Crystal record: Cd3Hg4SSe6 (Cm)

This crystal was built from Cd3Zn4SSe6 (Cm; itself made from ZnSe by substitution) by replacing Zn by Hg.

Structure relaxed by r2SCAN in the program VASP. Also run on that structure: the hybrid HSE06 (VASP). Relaxed separately: PBEsol (VASP).

Computing times, on virtual CPUs of a shared Intel Xeon server
Method | k-points | One run
r2SCAN (VASP) | 7×7×2 | not given
r2SCAN (GPAW) | 7×7×2 | 11 min on 8 CPUs
PBEsol (VASP) | 7×7×2 | not given
SCAN (GPAW) | 7×7×2 | 9.7 min on 8 CPUs
MS0 (VASP) | 7×7×2 | not given
CAM-B3LYP (VASP) | 4×4×1 | not given
HSE06 (VASP) | 4×4×1 | not given
One run is the wall time to compute the 14-atom cell from scratch, at fixed geometry with those k-points, plus any analysis of its bands, orbitals and charges, which differs between methods.

Spin-orbit coupling is left out of the properties listed below, though the crystal holds Hg. The formation energy's elemental references include the S8 molecule.

The crystal is monoclinic (Cm). Its primitive cell in POSCAR format:
Cd3Hg4SSe6
1.0
-2.1704 0.7189 -7.1509
2.1704 0.7189 -7.1509
0 -12.9982 -0.004
S Hg Se Cd
1 4 6 3
Direct
0.1069 0.1069 0.1774
0.7138 0.7138 0.8593
0.4292 0.4292 0.7177
0.1437 0.1437 0.5667
0.5727 0.5727 0.2769
0.8205 0.8205 0.0405
0.5344 0.5344 0.8994
0.2485 0.2485 0.7493
0.9651 0.9651 0.6074
0.6808 0.6808 0.4577
0.3938 0.3938 0.3187
0.0005 0.0005 0.0075
0.8612 0.8612 0.4271
0.279 0.279 0.1445

Property | Method and value
Band gap (eV) | r2SCAN gives 0.03, HSE06 gives 0.52, PBEsol gives 0.00
Formation energy (eV/atom) | r2SCAN gives −0.454, PBEsol gives −0.352
Volume per atom (Å³) | r2SCAN gives 28.82, PBEsol gives 28.16

The r2SCAN gap is so narrow that the bands may be crossed or inverted. CAM-B3LYP typically makes a semiconductor's gap 2.5 eV too wide. The hybrid CAM-B3LYP in the program VASP disagrees on the band gap, giving 2.77 eV.

At 0 K, the machine-learned potential PET-MAD-S 1.6 finds no imaginary vibration in a supercell of 56 atoms.